Relaxed structures: Ag2Te2Se

Films of Ag2Te2Se were cut with (001), (010) or (100) faces. Each has the bulk's composition, and bare surfaces. Indices refer to the conventional cell of the ordered crystal (C2/m). On the hexagonal axes of the simpler crystal in which Se and Te aren't told apart, (001) is of the type {0001} and (010) is of the type {11-20}. The in-plane lattice was held at the bulk's, and all atoms relaxed.

The (001) surface of Ag2Te2Se (C2/m), 17.1 Å film, relaxed in PBEsol:
10
Lattice="4.1296 0.006 0 -2.0298 3.5516 0 0 0 27.3912" pbc="T T F"
Te 2.029 1.167 6.549
Ag 2.046 3.53 7.948
Se -0.083 2.296 9.418
Ag 2.022 1.162 10.872
Te 2.067 3.548 12.309
Te 2.026 3.507 15.083
Ag -0.029 2.335 16.519
Se 2.075 1.201 17.973
Ag 2.046 3.525 19.444
Te -0.036 2.33 20.843

The (010) surface of Ag2Te2Se (C2/m), 8.2 Å film, relaxed in PBEsol:
20
Lattice="8.9249 0.0123 0 -1.9641 6.9027 0 0 0 19.1638" pbc="T T F"
Se -0.982 3.455 6.244
Te 5.812 0.036 6.524
Te 1.148 6.884 6.523
Ag 0.974 1.899 7.105
Ag 5.988 5.021 7.105
Ag 6.995 1.991 8.154
Ag -0.034 4.93 8.154
Se -0.001 0.003 8.741
Te 2.13 3.345 9.247
Te 4.83 3.576 9.246
Te 5.812 0.125 9.917
Te 1.148 6.796 9.918
Se -0.982 3.454 10.423
Ag 0.947 1.478 11.01
Ag 6.012 5.442 11.01
Ag 6.968 1.57 12.059
Ag -0.01 5.351 12.059
Te 2.13 3.433 12.64
Te 4.83 3.487 12.641
Se 8.923 0.015 12.92

The (100) surface of Ag2Te2Se (C2/m), 13.8 Å film, relaxed in PBEsol:
20
Lattice="4.0907 0.0002 0 -0.0008 8.9249 0 0 0 26.462" pbc="T T F"
Te 0.003 2.317 7.475
Se 2.048 8.254 7.571
Ag 0.003 6.797 7.924
Te 0.004 4.396 9.082
Ag 0.004 0.376 9.418
Ag 2.049 7.179 9.989
Te 2.049 1.199 11.203
Te 2.05 3.897 11.537
Se 0.004 6.935 11.691
Ag 2.049 8.14 13.157
Ag 0.004 4.776 13.305
Se 2.049 5.98 14.771
Te 0.004 0.094 14.925
Te 0.005 2.791 15.259
Ag 0.005 5.736 16.473
Ag 2.05 3.615 17.044
Te 2.049 8.52 17.38
Ag 2.051 6.118 18.538
Se 0.005 4.662 18.891
Te 2.051 1.674 18.987
